Trigonal Sc4IrCu2Zn from first principles

The starting structure is a calculated one from the Alexandria database (agm004797984).

How was it computed?
Structure relaxed by r2SCAN in our DFT code. Also run on that structure: the hybrid HSE06 (our DFT code). Relaxed separately: PBEsol (our DFT code) and the machine-learned potential MACE-MPA-0.

Computing times, on virtual CPUs of a shared AMD EPYC server
Method | k-points | One run
r2SCAN (our DFT code) | 9×9×9 | 71 s on 1 CPU
r2SCAN (VASP) | 9×9×9 | not given
PBEsol (our DFT code) | 9×9×9 | 46 s on 1 CPU
r2SCAN+D3(BJ)-ATM (our DFT code) | 9×9×9 | 39 s on 1 CPU
HSE06 (our DFT code) | 9×9×9 | 74 s on 16 CPUs
MACE-MPA-0 | n/a | under 1 s on 1 CPU
One run is the wall time to compute the 8-atom cell from scratch, at fixed geometry with those k-points, plus any analysis of its bands, orbitals and charges, which differs between methods.

HSE06 tends to make a metal's bands too wide and its moments too large, so a GGA is often nearer to measurement. The density of states is a broadened average over interpolated bands, and can be 20% or more from the value at the Fermi level itself.

Where are the atoms?
The crystal is trigonal (R-3m). Its primitive cell in JSON:
{"lattice_angstrom": [[2.2996, 3.983, 0.0], [4.5992, 0.0, 0.0], [2.2996, -1.3277, -7.53]], "species": ["Sc", "Sc", "Sc", "Sc", "Cu", "Cu", "Zn", "Ir"], "fractional": [[0.8786, 0.2429, 0.6357], [0.1214, 0.7571, 0.3643], [0.628, 0.744, 0.8839], [0.372, 0.256, 0.1161], [0.7531, 0.4939, 0.2592], [0.2469, 0.5061, 0.7408], [0.5, 0.0, 0.5], [0.0, 0.0, 0.0]]}

What does the calculation predict?
Formation energy (eV/atom): r2SCAN gives −0.565, PBEsol gives −0.512, MACE-MPA-0 gives −0.523
Volume per atom (Å³): r2SCAN gives 17.24, PBEsol gives 16.82, MACE-MPA-0 gives 17.53
Bulk modulus (GPa): PBEsol gives 109, MACE-MPA-0 gives 93
Density of states at E_F (states/eV per atom): r2SCAN gives 0.63, HSE06 gives 0.53, PBEsol gives 0.68
Shear modulus (GPa): PBEsol gives 46, MACE-MPA-0 gives 47
Debye temperature from elasticity (K): PBEsol gives 336, MACE-MPA-0 gives 340

It has no band gap in r2SCAN. It has none in HSE06 either.

What is known of its stability?
At 0 K, PBEsol finds no imaginary vibration at the zone centre.